Relaxed structures: CuInO2

Biaxial strain was applied to CuInO2 in the (0001) plane. Positive strain is tensile. The atoms and the rest of the lattice relaxed, so that the only stress is the imposed one.

CuInO2 (P63/mmc), -1% biaxial strain in the (0001) plane, relaxed in PBEsol (GPAW) (doubtful):
{"group": "P6_3/mmc", "cell": {"a": 3.267, "c": 11.653}, "sites": [["Cu", "2c", "1/3", "2/3", 0.25], ["In", "2a", 0, 0, 0], ["O", "4f", "1/3", "2/3", 0.0922]]}

CuInO2 (P63/mmc), -2% biaxial strain in the (0001) plane, relaxed in PBEsol (GPAW):
{"group": "P6_3/mmc", "cell": {"a": 3.234, "c": 11.728}, "sites": [["Cu", "2c", "1/3", "2/3", 0.25], ["In", "2a", 0, 0, 0], ["O", "4f", "1/3", "2/3", 0.0931]]}

CuInO2 (P63/mmc), -3% biaxial strain in the (0001) plane, relaxed in PBEsol (GPAW) (doubtful):
{"group": "P6_3/mmc", "cell": {"a": 3.201, "c": 11.804}, "sites": [["Cu", "2c", "1/3", "2/3", 0.25], ["In", "2a", 0, 0, 0], ["O", "4f", "1/3", "2/3", 0.094]]}

CuInO2 (P63/mmc), -3% biaxial strain in the (0001) plane, other dimensions held, relaxed in PBEsol (GPAW) (doubtful):
{"group": "P6_3/mmc", "cell": {"a": 3.201, "c": 11.58}, "sites": [["Cu", "2c", "1/3", "2/3", 0.25], ["In", "2a", 0, 0, 0], ["O", "4f", "1/3", "2/3", 0.0931]]}
